Relaxed structures: Ge2Si3

In Ge2Si3, every Ge atom was replaced by C or Sn. Each began in the structure of Ge2Si3, and the atoms and the lattice relaxed within its symmetry.

Ge2Si3 (R3m), relaxed in PBEsol (SIESTA):
{"group": "R3m", "cell": {"a": 3.923, "c": 48.028}, "sites": [["Ge", "3a", 0, 0, 0.1002], ["Ge", "3a", 0, 0, 0.2994], ["Ge", "3a", 0, 0, 0.5006], ["Ge", "3a", 0, 0, 0.6998], ["Si", "3a", 0, 0, 0.05], ["Si", "3a", 0, 0, 0.249], ["Si", "3a", 0, 0, 0.4504], ["Si", "3a", 0, 0, 0.6496], ["Si", "3a", 0, 0, 0.8509], ["Si", "3a", 0, 0, 0.9]]}

C2Si3 (R3m), relaxed in PBE (VASP):
{"group": "R3m", "cell": {"a": 3.149, "c": 41.288}, "sites": [["C", "3a", 0, 0, 0.2976], ["C", "3a", 0, 0, 0.5086], ["C", "3a", 0, 0, 0.6916], ["C", "3a", 0, 0, 0.9031], ["Si", "3a", 0, 0, 0.1034], ["Si", "3a", 0, 0, 0.1608], ["Si", "3a", 0, 0, 0.3435], ["Si", "3a", 0, 0, 0.555], ["Si", "3a", 0, 0, 0.7373], ["Si", "3a", 0, 0, 0.9492]]}

C2Si3 (R3m), relaxed in PBEsol (SIESTA):
{"group": "R3m", "cell": {"a": 3.137, "c": 41.376}, "sites": [["C", "3a", 0, 0, 0.0968], ["C", "3a", 0, 0, 0.3086], ["C", "3a", 0, 0, 0.4912], ["C", "3a", 0, 0, 0.7025], ["Si", "3a", 0, 0, 0.0509], ["Si", "3a", 0, 0, 0.263], ["Si", "3a", 0, 0, 0.4449], ["Si", "3a", 0, 0, 0.6567], ["Si", "3a", 0, 0, 0.839], ["Si", "3a", 0, 0, 0.8962]]}

Sn2Si3 (R3m), relaxed in PBE (VASP):
{"group": "R3m", "cell": {"a": 4.206, "c": 51.583}, "sites": [["Si", "3a", 0, 0, 0.0501], ["Si", "3a", 0, 0, 0.2461], ["Si", "3a", 0, 0, 0.452], ["Si", "3a", 0, 0, 0.6483], ["Si", "3a", 0, 0, 0.8538], ["Si", "3a", 0, 0, 0.8996], ["Sn", "3a", 0, 0, 0.1009], ["Sn", "3a", 0, 0, 0.2972], ["Sn", "3a", 0, 0, 0.5028], ["Sn", "3a", 0, 0, 0.6991]]}

Sn2Si3 (R3m), relaxed in PBEsol (SIESTA):
{"group": "R3m", "cell": {"a": 4.178, "c": 51.244}, "sites": [["Si", "3a", 0, 0, 0.0502], ["Si", "3a", 0, 0, 0.2461], ["Si", "3a", 0, 0, 0.452], ["Si", "3a", 0, 0, 0.6483], ["Si", "3a", 0, 0, 0.8538], ["Si", "3a", 0, 0, 0.8998], ["Sn", "3a", 0, 0, 0.1009], ["Sn", "3a", 0, 0, 0.2972], ["Sn", "3a", 0, 0, 0.5027], ["Sn", "3a", 0, 0, 0.6991]]}

Sn2Si3 (R3m), held on the lattice of Ge2Si3, relaxed in PBE (VASP):
{"group": "R3m", "cell": {"a": 3.94, "c": 48.211}, "sites": [["Si", "3a", 0, 0, 0.0991], ["Si", "3a", 0, 0, 0.1455], ["Si", "3a", 0, 0, 0.3521], ["Si", "3a", 0, 0, 0.5476], ["Si", "3a", 0, 0, 0.7548], ["Si", "3a", 0, 0, 0.9498], ["Sn", "3a", 0, 0, 0.3014], ["Sn", "3a", 0, 0, 0.497], ["Sn", "3a", 0, 0, 0.7036], ["Sn", "3a", 0, 0, 0.8992]]}

Sn2Si3 (R3m), held on the lattice of Ge2Si3, relaxed in PBEsol (SIESTA):
{"group": "R3m", "cell": {"a": 3.924, "c": 48.003}, "sites": [["Si", "3a", 0, 0, 0.0987], ["Si", "3a", 0, 0, 0.1453], ["Si", "3a", 0, 0, 0.3522], ["Si", "3a", 0, 0, 0.5475], ["Si", "3a", 0, 0, 0.7551], ["Si", "3a", 0, 0, 0.9499], ["Sn", "3a", 0, 0, 0.3015], ["Sn", "3a", 0, 0, 0.4968], ["Sn", "3a", 0, 0, 0.7039], ["Sn", "3a", 0, 0, 0.8992]]}
